Monoclinic Pb2Ag2Bi2Se3S3 from first principles

Pb2Ag2Bi2Se3S3 was modelled from SrAgBiSe3 (P21/m) by making a 1 + 1 superlattice of Se and S (010) planes (on the ordered crystal's own axes), then replacing Sr by Pb.

Method
Structure relaxed by r2SCAN in the program VASP. Also run on that structure: the hybrid HSE06 (VASP). Relaxed separately: PBEsol (GPAW).

Computing times, on virtual CPUs of a shared Intel Xeon server
Method | k-points | One run
r2SCAN (VASP) | 6×3×3 | not given
r2SCAN (GPAW) | 6×3×3 | 17 min on 6 CPUs
PBEsol (GPAW) | 6×3×3 | 4.8 min on 2 CPUs
revTPSS (VASP) | 6×3×3 | not given
TASK (GPAW) | 6×3×3 | 7 min on 4 CPUs
M05 (VASP) | 3×2×2 | not given
HSE06 (VASP) | 3×2×2 | not given
One run is the wall time to compute the 12-atom cell from scratch, at fixed geometry with those k-points, plus any analysis of its bands, orbitals and charges, which differs between methods.

Spin-orbit coupling is left out of the properties listed below, though the crystal holds Bi and Pb. The formation energy's elemental references include the S8 molecule.

Structure
The crystal is monoclinic (Pm). Its primitive cell in extended XYZ format, in Å:
12
Lattice="0 0 -4.0864 1.7539 -8.4948 0 -9.0914 -0.1129 0" pbc="T T T"
S -4.086 -7.525 -1.022
S -5.221 -3.669 -1.022
S -8.651 -2.169 -1.022
Se -3.345 -0.855 -3.065
Se -2.036 -4.868 -3.065
Se -7.732 -6.532 -3.065
Pb -0.813 -6.864 -1.022
Pb -6.573 -1.897 -3.065
Ag -6.594 -8.027 -1.022
Ag -0.673 -0.764 -3.065
Bi -2.696 -2.776 -1.022
Bi -4.697 -5.813 -3.065

Stability
At 0 K, the machine-learned potential MACE-MPA-0 finds no imaginary vibration in a supercell of 24 atoms.

Properties
Method | Band gap (eV) | Formation energy (eV/atom) | Volume per atom (Å³) | Harmonic-mean electron mass (m_e)
r2SCAN | 1.21 | −0.389 | 26.37 | 0.322
HSE06 | 1.53 | n/a | n/a | n/a
PBEsol | 0.72 | −0.317 | 24.89 | 0.212

In r2SCAN the gap is indirect; the valence edge is mainly Se p, Ag d and S p. M05 typically makes a semiconductor's gap 0.8 eV too wide. The hybrid M05 in the program VASP disagrees on the band gap, giving 2.34 eV.